Relaxed structures from a DFT study of Er on C's site in C (Fd-3m)

They can include metastable forms and reference structures, such as a clean host or a free molecule. Learned potentials proposed many of the starting structures, and made any amorphous part.

A periodic cell (C127Er, charge -1), relaxed in DD-RSH-CAM:
128
Lattice="7.1195 -7.1195 0 7.1195 0 7.1195 0 -7.1195 7.1195" pbc="T T T"
C 4.861 -3.97 1.326
C 3.144 -2.251 1.322
C 1.567 -0.652 1.537
C 6.423 -5.517 1.605
C 3.99 -4.89 2.228
C 2.227 -3.122 2.224
C 7.601 -8.489 2.257
C 5.736 -6.637 2.276
C 6.683 -7.556 3.119
C 4.861 -5.793 3.149
C 8.454 -5.788 3.118
C 3.112 -4.006 3.111
C 6.685 -3.97 3.148
C 1.328 -2.249 3.137
C 4.897 -2.221 3.109
C 3.144 -0.435 3.138
C 7.569 -10.234 4.002
C 5.788 -8.452 4.003
C 9.346 -8.456 4.01
C 4.003 -6.671 4.005
C 7.566 -6.673 4.008
C 2.228 -4.893 3.994
C 5.78 -4.89 4.016
C 4.004 -3.115 4.002
C 6.679 -9.345 4.893
C 4.899 -7.564 4.892
C 8.457 -7.564 4.896
C 3.146 -5.795 4.865
C 6.676 -5.783 4.897
C 10.237 -5.786 4.893
C 1.33 -3.979 4.866
C 4.898 -4.009 4.896
C 8.456 -4.005 4.893
C 6.685 -2.26 4.857
C 3.112 -2.224 4.893
C 4.861 -0.439 4.857
C 7.606 -11.977 5.745
C 2.272 -6.646 5.743
C 5.789 -10.236 5.786
C 9.347 -10.226 5.78
C 4.01 -8.454 5.784
C 7.565 -8.454 5.784
C 11.109 -8.46 5.777
C 5.787 -6.675 5.784
C 9.343 -6.675 5.784
C 4.015 -4.893 5.78
C 7.565 -4.896 5.784
C 5.779 -3.129 5.778
C 6.422 -0.719 6.405
C 1.581 -5.569 6.458
C 6.685 -11.119 6.682
C 4.899 -9.345 6.673
C 8.457 -9.341 6.673
C 3.128 -7.563 6.674
C 6.677 -7.565 6.673
C 10.231 -7.566 6.671
C 4.902 -5.785 6.672
C 8.456 -5.785 6.672
C 12.011 -5.794 6.681
C 3.147 -3.977 6.682
C 6.676 -4.01 6.671
C 10.237 -4.005 6.674
C 4.861 -2.261 6.68
C 8.454 -2.231 6.675
C 9.392 -11.975 7.535
C 12.855 -8.507 7.526
Er 7.464 -13.781 7.551
C 5.737 -11.964 7.602
C 4.002 -10.232 7.567
C 7.566 -10.23 7.565
C 11.122 -10.236 7.558
C 2.268 -8.491 7.589
C 5.787 -8.454 7.562
C 9.343 -8.454 7.563
C 4.012 -6.675 7.562
C 7.565 -6.675 7.562
C 11.118 -6.675 7.563
C 5.787 -4.896 7.562
C 9.343 -4.896 7.562
C 7.565 -3.12 7.56
C 8.454 -11.119 8.449
C 12.011 -7.557 8.445
C 3.128 -5.786 8.45
C 6.683 -2.232 8.444
C 6.676 -9.34 8.454
C 10.237 -9.345 8.451
C 4.901 -7.565 8.452
C 8.456 -7.565 8.452
C 6.677 -5.785 8.452
C 10.231 -5.784 8.454
C 4.899 -4.005 8.451
C 8.457 -4.008 8.452
C 11.129 -12.015 9.341
C 5.78 -10.221 9.347
C 9.344 -10.233 9.342
C 12.908 -10.235 9.339
C 4.013 -8.456 9.344
C 7.565 -8.454 9.341
C 11.125 -8.453 9.34
C 5.787 -6.675 9.341
C 9.343 -6.675 9.341
C 7.565 -4.896 9.341
C 9.388 -13.821 9.378
C 7.538 -11.965 9.392
C 10.237 -11.126 10.231
C 8.456 -9.345 10.232
C 12.02 -9.343 10.23
C 6.676 -7.567 10.228
C 10.237 -7.564 10.232
C 4.899 -5.786 10.233
C 8.457 -5.785 10.229
C 6.679 -4.005 10.232
C 11.121 -13.798 11.119
C 9.344 -12.015 11.124
C 12.908 -12.018 11.123
C 7.56 -10.235 11.122
C 11.127 -10.235 11.123
C 5.779 -8.46 11.108
C 9.344 -8.454 11.121
C 7.566 -6.677 11.117
C 12.02 -11.128 12.015
C 10.238 -9.344 12.013
C 8.454 -7.562 12.007
C 6.685 -5.795 12.006
C 12.856 -13.835 12.851
C 11.126 -12.017 12.905
C 9.344 -10.237 12.903
C 7.538 -8.505 12.853

A periodic cell (C127Er, charge +3, net moment 2 μB), relaxed in DD-RSH-CAM:
128
Lattice="7.1195 -7.1195 0 7.1195 0 7.1195 0 -7.1195 7.1195" pbc="T T T"
C 3.135 -2.246 1.339
C 4.853 -3.958 1.358
C 1.56 -0.631 1.517
C 6.46 -5.428 1.689
C 7.575 -8.473 2.241
C 3.983 -4.883 2.234
C 2.223 -3.122 2.223
C 5.756 -6.628 2.296
C 6.688 -7.548 3.135
C 8.462 -5.773 3.141
C 3.106 -4.002 3.116
C 1.343 -2.247 3.135
C 4.885 -2.219 3.107
C 3.135 -0.451 3.134
C 4.854 -5.759 3.16
C 6.659 -3.949 3.169
C 7.56 -10.235 4.002
C 5.788 -8.453 4.006
C 9.342 -8.455 4.009
C 4 -6.68 4.01
C 7.572 -6.666 4.02
C 2.223 -4.895 3.995
C 5.775 -4.883 4.032
C 3.998 -3.115 4.002
C 6.659 -2.281 4.836
C 4.854 -0.471 4.845
C 6.682 -9.341 4.896
C 4.902 -7.563 4.896
C 8.46 -7.563 4.901
C 3.135 -5.779 4.871
C 6.677 -5.781 4.905
C 10.245 -5.787 4.899
C 1.343 -3.983 4.87
C 4.885 -4.011 4.898
C 8.464 -4.009 4.897
C 3.106 -2.228 4.889
C 7.575 -11.996 5.764
C 5.788 -10.231 5.784
C 9.342 -10.228 5.782
C 4.014 -8.457 5.78
C 7.567 -8.451 5.786
C 11.103 -8.466 5.771
C 2.251 -6.687 5.763
C 5.788 -6.675 5.787
C 9.348 -6.673 5.786
C 4.007 -4.898 5.785
C 7.57 -4.898 5.786
C 5.774 -3.144 5.771
C 6.461 -0.803 6.316
C 1.56 -5.599 6.488
C 4.853 -2.273 6.647
C 6.688 -11.102 6.689
C 4.902 -9.341 6.674
C 8.46 -9.336 6.674
C 3.135 -7.565 6.672
C 6.68 -7.562 6.675
C 10.232 -7.567 6.67
C 4.901 -5.786 6.674
C 8.46 -5.787 6.674
C 12.015 -5.802 6.69
C 3.135 -3.984 6.666
C 6.677 -4.017 6.669
C 10.245 -4.012 6.675
C 8.462 -2.254 6.661
C 12.875 -8.528 7.516
Er 7.196 -13.794 7.562
C 9.371 -11.994 7.574
C 5.756 -11.941 7.609
C 4 -10.227 7.558
C 7.572 -10.217 7.571
C 11.119 -10.242 7.566
C 2.252 -8.475 7.55
C 5.788 -8.45 7.562
C 9.348 -8.451 7.564
C 4.014 -6.675 7.562
C 7.568 -6.675 7.562
C 11.117 -6.675 7.562
C 5.788 -4.899 7.562
C 9.348 -4.898 7.561
C 7.572 -3.132 7.554
C 10.245 -9.338 8.45
C 12.015 -7.547 8.434
C 6.68 -5.787 8.45
C 4.902 -4.009 8.45
C 8.46 -4.013 8.45
C 6.688 -2.247 8.435
C 8.462 -11.096 8.464
C 6.677 -9.332 8.456
C 4.901 -7.563 8.451
C 8.46 -7.563 8.45
C 3.135 -5.785 8.452
C 10.232 -5.782 8.455
C 11.133 -12.012 9.344
C 9.36 -10.223 9.346
C 12.908 -10.238 9.34
C 4.007 -8.452 9.339
C 7.57 -8.451 9.339
C 11.14 -8.453 9.341
C 5.788 -6.675 9.337
C 9.348 -6.676 9.338
C 7.567 -4.899 9.338
C 9.37 -13.782 9.361
C 7.587 -11.927 9.429
C 5.774 -10.205 9.354
C 10.247 -11.122 10.234
C 8.464 -9.34 10.227
C 12.029 -9.342 10.23
C 6.677 -7.568 10.22
C 10.245 -7.562 10.225
C 4.902 -5.787 10.228
C 8.46 -5.787 10.223
C 6.682 -4.009 10.228
C 11.119 -13.79 11.114
C 9.36 -12.01 11.134
C 12.908 -12.016 11.118
C 7.58 -10.235 11.122
C 11.136 -10.235 11.122
C 5.775 -8.466 11.092
C 9.36 -8.459 11.11
C 7.572 -6.683 11.105
C 12.029 -11.127 12.014
C 10.247 -9.347 12.01
C 8.462 -7.576 11.983
C 6.688 -5.802 11.99
C 12.876 -13.841 12.829
C 7.587 -8.542 12.815
C 11.14 -12.016 12.903
C 9.36 -10.247 12.897

A periodic cell (C127Er, charge +1, net moment 2 μB), relaxed in DD-RSH-CAM:
128
Lattice="7.1195 -7.1195 0 7.1195 0 7.1195 0 -7.1195 7.1195" pbc="T T T"
C 4.854 -3.946 1.342
C 3.127 -2.222 1.323
C 1.468 -0.549 1.448
C 6.429 -5.476 1.666
C 7.581 -8.456 2.238
C 3.986 -4.872 2.229
C 2.221 -3.099 2.218
C 5.747 -6.638 2.285
C 6.682 -7.546 3.125
C 8.459 -5.768 3.128
C 3.109 -3.984 3.107
C 1.329 -2.22 3.122
C 4.889 -2.203 3.105
C 3.126 -0.421 3.123
C 4.859 -5.764 3.151
C 6.676 -3.945 3.157
C 7.564 -10.212 3.994
C 5.787 -8.44 4.006
C 9.34 -8.436 4.001
C 4.004 -6.663 4.005
C 7.565 -6.656 4.011
C 2.23 -4.874 3.985
C 5.779 -4.872 4.022
C 4 -3.097 3.999
C 6.676 -2.255 4.848
C 4.855 -0.44 4.849
C 6.68 -9.328 4.894
C 4.9 -7.551 4.895
C 8.456 -7.548 4.895
C 3.15 -5.766 4.858
C 6.676 -5.768 4.899
C 10.238 -5.773 4.894
C 1.346 -3.954 4.856
C 4.895 -3.991 4.893
C 8.459 -3.994 4.895
C 3.109 -2.204 4.886
C 7.597 -11.954 5.736
C 2.274 -6.66 5.746
C 5.787 -10.219 5.784
C 9.349 -10.202 5.776
C 4.011 -8.442 5.782
C 7.565 -8.436 5.784
C 11.105 -8.447 5.774
C 5.787 -6.66 5.784
C 9.343 -6.659 5.784
C 4.019 -4.876 5.778
C 7.566 -4.883 5.784
C 5.779 -3.119 5.774
C 1.647 -5.513 6.416
C 6.433 -0.762 6.383
C 6.687 -11.092 6.688
C 4.898 -9.329 6.675
C 8.458 -9.321 6.672
C 3.13 -7.553 6.676
C 10.23 -7.552 6.67
C 6.677 -7.548 6.673
C 4.902 -5.77 6.672
C 8.457 -5.771 6.672
C 12.005 -5.783 6.685
C 3.15 -3.957 6.668
C 6.676 -3.997 6.67
C 10.239 -3.993 6.675
C 4.859 -2.249 6.667
C 8.459 -2.227 6.669
Er 7.328 -13.624 7.412
C 12.866 -8.503 7.539
C 9.394 -11.963 7.562
C 5.732 -11.938 7.611
C 3.995 -10.211 7.564
C 7.568 -10.206 7.568
C 11.123 -10.222 7.564
C 2.246 -8.461 7.575
C 5.786 -8.436 7.562
C 9.344 -8.437 7.563
C 4.012 -6.66 7.561
C 7.565 -6.66 7.562
C 11.115 -6.662 7.564
C 5.787 -4.883 7.562
C 9.343 -4.882 7.561
C 7.565 -3.109 7.558
C 12.014 -7.542 8.444
C 8.456 -3.993 8.449
C 6.681 -2.224 8.448
C 8.454 -11.094 8.456
C 6.675 -9.321 8.455
C 10.239 -9.327 8.451
C 4.898 -7.549 8.451
C 8.457 -7.549 8.451
C 3.13 -5.774 8.455
C 6.677 -5.771 8.45
C 10.23 -5.768 8.454
C 4.9 -3.993 8.452
C 11.13 -12 9.344
C 9.351 -10.215 9.346
C 12.906 -10.224 9.341
C 4.002 -8.436 9.338
C 7.567 -8.438 9.34
C 11.13 -8.441 9.342
C 5.786 -6.66 9.338
C 9.344 -6.661 9.339
C 7.565 -4.882 9.338
C 9.364 -13.793 9.361
C 7.56 -11.938 9.415
C 5.777 -10.198 9.351
C 10.24 -11.111 10.234
C 8.458 -9.328 10.23
C 12.022 -9.33 10.232
C 6.675 -7.553 10.223
C 10.239 -7.55 10.229
C 4.898 -5.773 10.231
C 8.458 -5.77 10.223
C 6.68 -3.993 10.23
C 11.115 -13.782 11.112
C 9.349 -12 11.128
C 12.906 -12.002 11.121
C 7.568 -10.221 11.122
C 11.129 -10.221 11.123
C 5.777 -8.449 11.101
C 9.351 -8.444 11.117
C 7.569 -6.666 11.108
C 12.022 -11.114 12.016
C 10.24 -9.333 12.013
C 8.453 -7.554 11.997
C 6.687 -5.786 11.994
C 12.853 -13.83 12.84
C 7.56 -8.514 12.84
C 11.128 -12.002 12.904
C 9.349 -10.227 12.901

A periodic cell (C127Er, charge +2, atomic moments summing to 0.9 μB), relaxed in r2SCAN:
128
Lattice="7.1195 -7.1195 0 7.1195 0 7.1195 0 -7.1195 7.1195" pbc="T T T"
C 3.13 -2.242 1.327
C 4.85 -3.956 1.351
C 1.493 -0.567 1.447
C 6.45 -5.428 1.695
C 7.591 -8.47 2.236
C 3.983 -4.883 2.234
C 2.222 -3.118 2.221
C 5.765 -6.632 2.291
C 6.692 -7.554 3.129
C 8.469 -5.78 3.137
C 3.104 -4 3.114
C 1.333 -2.239 3.127
C 4.883 -2.218 3.106
C 3.128 -0.44 3.128
C 4.856 -5.765 3.157
C 6.662 -3.952 3.168
C 7.563 -10.234 4.002
C 5.792 -8.453 4.005
C 9.341 -8.453 4.005
C 4.002 -6.681 4.01
C 7.573 -6.669 4.016
C 2.224 -4.895 3.995
C 5.775 -4.885 4.033
C 3.998 -3.115 4.003
C 6.663 -2.279 4.841
C 4.851 -0.464 4.845
C 6.683 -9.343 4.896
C 4.904 -7.566 4.897
C 8.459 -7.564 4.899
C 3.137 -5.783 4.871
C 6.679 -5.784 4.904
C 10.244 -5.788 4.898
C 1.341 -3.983 4.87
C 4.886 -4.011 4.899
C 8.466 -4.011 4.898
C 3.105 -2.226 4.888
C 7.58 -11.995 5.764
C 5.789 -10.232 5.786
C 9.344 -10.227 5.783
C 4.015 -8.458 5.782
C 7.567 -8.452 5.786
C 11.103 -8.466 5.771
C 2.255 -6.689 5.767
C 5.789 -6.676 5.787
C 9.347 -6.674 5.785
C 4.009 -4.899 5.786
C 7.57 -4.899 5.786
C 5.775 -3.145 5.773
C 6.455 -0.807 6.321
C 1.573 -5.592 6.481
C 6.685 -11.106 6.692
C 4.902 -9.343 6.675
C 8.459 -9.338 6.675
C 3.133 -7.573 6.678
C 6.68 -7.564 6.675
C 10.231 -7.568 6.67
C 4.901 -5.788 6.676
C 8.46 -5.787 6.675
C 12.009 -5.799 6.687
C 3.137 -3.983 6.67
C 6.679 -4.017 6.671
C 10.244 -4.012 6.675
C 4.856 -2.27 6.653
C 8.471 -2.252 6.667
Er 7.206 -13.739 7.509
C 12.884 -8.523 7.52
C 9.375 -11.997 7.576
C 5.748 -11.941 7.613
C 3.999 -10.227 7.562
C 7.572 -10.221 7.572
C 11.122 -10.242 7.568
C 2.256 -8.48 7.572
C 5.788 -8.451 7.563
C 9.348 -8.453 7.565
C 4.013 -6.677 7.564
C 7.569 -6.676 7.563
C 11.118 -6.675 7.562
C 5.789 -4.9 7.563
C 9.347 -4.898 7.562
C 7.574 -3.13 7.556
C 12.021 -7.547 8.434
C 6.692 -2.243 8.441
C 8.462 -11.101 8.465
C 6.677 -9.334 8.457
C 10.246 -9.339 8.451
C 4.9 -7.565 8.453
C 8.46 -7.564 8.451
C 3.132 -5.791 8.459
C 6.68 -5.788 8.451
C 10.231 -5.783 8.455
C 4.903 -4.01 8.453
C 8.46 -4.013 8.451
C 11.134 -12.015 9.345
C 9.361 -10.225 9.347
C 12.911 -10.238 9.34
C 4.003 -8.452 9.339
C 7.57 -8.453 9.34
C 11.143 -8.453 9.34
C 5.788 -6.676 9.339
C 9.348 -6.677 9.34
C 7.567 -4.899 9.339
C 9.373 -13.805 9.363
C 7.587 -11.939 9.425
C 5.772 -10.205 9.354
C 10.248 -11.125 10.235
C 8.465 -9.342 10.229
C 12.031 -9.343 10.23
C 6.677 -7.569 10.222
C 10.246 -7.564 10.226
C 4.902 -5.788 10.231
C 8.459 -5.788 10.225
C 6.683 -4.01 10.23
C 11.118 -13.794 11.114
C 9.359 -12.014 11.133
C 12.909 -12.018 11.12
C 7.58 -10.236 11.124
C 11.136 -10.236 11.123
C 5.773 -8.466 11.094
C 9.361 -8.46 11.113
C 7.572 -6.685 11.108
C 12.028 -11.128 12.016
C 10.248 -9.349 12.012
C 8.463 -7.577 11.989
C 6.686 -5.804 11.994
C 12.869 -13.846 12.83
C 7.589 -8.537 12.828
C 11.136 -12.017 12.904
C 9.359 -10.247 12.9
